Relaxed structures: MgCd2SSe2

In MgCd2SSe2, every Mg atom was replaced by Be, Zn or Sn. Each began in the structure of MgCd2SSe2, and the atoms and the lattice relaxed within its symmetry.

MgCd2SSe2 (P3m1), relaxed in LDA (VASP):
{"group": "P3m1", "cell": {"a": 3.853, "c": 9.434}, "sites": [["Cd", "1a", 0, 0, 0.9886], ["Cd", "1c", "2/3", "1/3", 0.3378], ["Mg", "1b", "1/3", "2/3", 0.6766], ["S", "1c", "2/3", "1/3", 0.8238], ["Se", "1a", 0, 0, 0.5116], ["Se", "1b", "1/3", "2/3", 0.1617]]}

BeCd2SSe2 (P3m1), unstable to distortion according to a learned potential, relaxed in r2SCAN (our DFT code):
{"group": "P3m1", "cell": {"a": 3.763, "c": 9.481}, "sites": [["Be", "1b", "1/3", "2/3", 0.6684], ["Cd", "1a", 0, 0, 0.9776], ["Cd", "1c", "2/3", "1/3", 0.3432], ["S", "1c", "2/3", "1/3", 0.8079], ["Se", "1a", 0, 0, 0.5383], ["Se", "1b", "1/3", "2/3", 0.1646]]}

BeCd2SSe2 (P3m1), unstable to distortion according to a learned potential, relaxed in PBEsol (our DFT code):
{"group": "P3m1", "cell": {"a": 3.713, "c": 9.423}, "sites": [["Be", "1b", "1/3", "2/3", 0.672], ["Cd", "1a", 0, 0, 0.9771], ["Cd", "1c", "2/3", "1/3", 0.3456], ["S", "1c", "2/3", "1/3", 0.8037], ["Se", "1a", 0, 0, 0.5385], ["Se", "1b", "1/3", "2/3", 0.1631]]}

BeCd2SSe2 (P3m1), unstable to distortion according to a learned potential, relaxed in LDA (VASP):
{"group": "P3m1", "cell": {"a": 3.686, "c": 9.366}, "sites": [["Be", "1b", "1/3", "2/3", 0.6722], ["Cd", "1a", 0, 0, 0.977], ["Cd", "1c", "2/3", "1/3", 0.346], ["S", "1c", "2/3", "1/3", 0.8035], ["Se", "1a", 0, 0, 0.5382], ["Se", "1b", "1/3", "2/3", 0.163]]}

ZnCd2SSe2 (P3m1), unstable to distortion according to a learned potential, relaxed in r2SCAN (our DFT code):
{"group": "P3m1", "cell": {"a": 3.869, "c": 9.557}, "sites": [["Cd", "1a", 0, 0, 0.9846], ["Cd", "1c", "2/3", "1/3", 0.3392], ["S", "1c", "2/3", "1/3", 0.8186], ["Se", "1a", 0, 0, 0.521], ["Se", "1b", "1/3", "2/3", 0.1629], ["Zn", "1b", "1/3", "2/3", 0.6736]]}

ZnCd2SSe2 (P3m1), unstable to distortion according to a learned potential, relaxed in PBEsol (our DFT code):
{"group": "P3m1", "cell": {"a": 3.825, "c": 9.492}, "sites": [["Cd", "1a", 0, 0, 0.9839], ["Cd", "1c", "2/3", "1/3", 0.34], ["S", "1c", "2/3", "1/3", 0.8175], ["Se", "1a", 0, 0, 0.521], ["Se", "1b", "1/3", "2/3", 0.1624], ["Zn", "1b", "1/3", "2/3", 0.6752]]}

ZnCd2SSe2 (P3m1), unstable to distortion according to a learned potential, relaxed in LDA (VASP):
{"group": "P3m1", "cell": {"a": 3.792, "c": 9.428}, "sites": [["Cd", "1a", 0, 0, 0.9837], ["Cd", "1c", "2/3", "1/3", 0.3403], ["S", "1c", "2/3", "1/3", 0.8169], ["Se", "1a", 0, 0, 0.5213], ["Se", "1b", "1/3", "2/3", 0.1623], ["Zn", "1b", "1/3", "2/3", 0.6754]]}

SnCd2SSe2 (P3m1), relaxed in LDA (VASP):
{"group": "P3m1", "cell": {"a": 3.987, "c": 9.654}, "sites": [["Cd", "1a", 0, 0, 0.9967], ["Cd", "1c", "2/3", "1/3", 0.3253], ["S", "1c", "2/3", "1/3", 0.8483], ["Se", "1a", 0, 0, 0.4911], ["Se", "1b", "1/3", "2/3", 0.1633], ["Sn", "1b", "1/3", "2/3", 0.6753]]}
